RuNbO4 (I41md)

The starting structure is a calculated one from the Alexandria database (agm002173558).

How was it computed?
Structure relaxed by r2SCAN in our DFT code. Also run on that structure: SOGGA (VASP). Relaxed separately: PBEsol (our DFT code) and the machine-learned potential SevenNet-l3i5.

Computing times, on virtual CPUs of a shared AMD EPYC server
Method | k-points | One run
r2SCAN (our DFT code) | 7×7×7 | 1.7 min on 2 CPUs
r2SCAN (VASP) | 7×7×7 | not given
PBEsol (our DFT code) | 7×7×7 | 92 s on 1 CPU
SOGGA (VASP) | 7×7×7 | not given
r2SCAN (our DFT code, second run) | 7×7×7 | 1.7 min on 1 CPU
HSE06 (our DFT code) | 7×7×7 | 3.5 min on 12 CPUs
HISS (our DFT code) | 7×7×7 | 2 min on 12 CPUs
SevenNet-l3i5 | n/a | under 1 s on 1 CPU
PBEsol+DMFT (w2dynamics) | 8×8×8 | not given
One run is the wall time to compute the 12-atom cell from scratch, at fixed geometry with those k-points, plus any analysis of its bands, orbitals and charges, which differs between methods. DMFT's k-points and times are for primitive cells, which can have fewer atoms, and one run covers its bands and all the iterations of its loop.

r2SCAN tends to overstate a metal's moments. r2SCAN often misses the gap of magnetic compounds like this one. SOGGA is a GGA for solids, which keeps the gradient expansion to second order. The density of states is a broadened average over interpolated bands, and can be 20% or more from the value at the Fermi level itself. The spins were started parallel, and another order may lie lower.

What does the calculation predict?
Property | Method and value
Formation energy (eV/atom) | r2SCAN gives −2.116, SevenNet-l3i5 gives −1.787
Spin moment per atom (μB) | r2SCAN gives 0.17, PBEsol gives 0.10, SOGGA gives 0.11
Volume per atom (Å³) | r2SCAN gives 11.17, SevenNet-l3i5 gives 11.64
Bulk modulus (GPa) | SevenNet-l3i5 gives 226
Density of states within 0.4 eV of E_F (states/eV per atom) | r2SCAN gives 0.23, PBEsol gives 0.38, SOGGA gives 0.39

It has no band gap in r2SCAN, and the states at the Fermi level are mainly Ru d and O p. Dynamical mean-field theory (PBEsol+DMFT in w2dynamics; U = 3.1 eV and J = 0.48 eV on Nb d; U = 4.8 eV and J = 0.62 eV on Ru d; a static U of 8 eV on O p) describes the paramagnet at 600 K. Such results depend on U and J, and some true Mott insulators stay metals. The paramagnet is a bad metal, in which d electrons of Ru scatter too strongly to form quasiparticles, so it has no mass enhancement. It has unscreened d moments of up to 0.7 μB.

What is known of its stability?
At 0 K, PBEsol finds no imaginary vibration at the zone centre.

Where are the atoms?
data_RuNbO4
_symmetry_space_group_name_H-M 'I41md'
_symmetry_Int_Tables_number 109
_cell_length_a 6.793
_cell_length_b 6.793
_cell_length_c 5.811
_cell_angle_alpha 90
_cell_angle_beta 90
_cell_angle_gamma 90
loop_
_atom_site_label
_atom_site_fract_x
_atom_site_fract_y
_atom_site_fract_z
O1 0.2992 0 0.2383
O2 0 0.2126 0.0017
Nb1 0 0 0.2218
Ru1 0 0 0.7495